Relaxed structures: SrMg5In6

The outermost plane of In on both faces of a (010) film of SrMg5In6 was replaced by Al, Ga or Sn. The film has 12 atoms in its cell. They relaxed, at the in-plane lattice that an earlier step gave it.

A (010) film of SrMg5In6, about 7 Å thick ({110} on the underlying tetragonal axes), relaxed in PBEsol:
12
Lattice="8.6276 0 0 0 4.709 0 0 0 17.9919" pbc="T T F"
Mg 0 0 6.511
Mg 4.314 0 6.503
In 2.337 2.355 6.487
In 6.29 2.355 6.487
In 2.368 0 8.996
In 6.26 0 8.996
Sr 0 2.355 8.996
Mg 4.314 2.355 8.996
Mg 0 0 11.481
Mg 4.314 0 11.488
In 2.337 2.355 11.505
In 6.29 2.355 11.505

A (010) film of SrMg5In6, about 7 Å thick ({110} on the underlying tetragonal axes), with Al for the outermost In, relaxed in PBEsol:
12
Lattice="8.6276 0 0 0 4.709 0 0 0 18.0171" pbc="T T F"
Mg 0 0 6.617
Mg 4.314 0 6.593
Al 2.434 2.355 6.8
Al 6.194 2.355 6.8
In 2.323 0 9.009
In 6.305 0 9.009
Sr 0 2.355 9.009
Mg 4.314 2.355 9.009
Al 2.434 2.355 11.217
Al 6.194 2.355 11.217
Mg 0 0 11.4
Mg 4.314 0 11.424

A (010) film of SrMg5In6, about 7 Å thick ({110} on the underlying tetragonal axes), with Ga for the outermost In, relaxed in PBEsol:
12
Lattice="8.6276 0 0 0 4.709 0 0 0 18.0171" pbc="T T F"
Mg 0 0 6.638
Mg 4.314 0 6.636
Ga 2.415 2.355 6.847
Ga 6.212 2.355 6.847
In 2.319 0 9.009
In 6.308 0 9.009
Sr 0 2.355 9.009
Mg 4.314 2.355 9.009
Ga 2.415 2.355 11.17
Ga 6.212 2.355 11.17
Mg 0 0 11.379
Mg 4.314 0 11.381

A (010) film of SrMg5In6, about 7 Å thick ({110} on the underlying tetragonal axes), with Sn for the outermost In, relaxed in PBEsol:
12
Lattice="8.6276 0 0 0 4.709 0 0 0 18.0171" pbc="T T F"
Mg 0 0 6.541
Mg 4.314 0 6.485
Sn 2.394 2.355 6.565
Sn 6.233 2.355 6.565
In 2.337 0 9.009
In 6.291 0 9.009
Sr 0 2.355 9.009
Mg 4.314 2.355 9.009
Mg 0 0 11.476
Mg 4.314 0 11.532
Sn 2.394 2.355 11.452
Sn 6.233 2.355 11.452
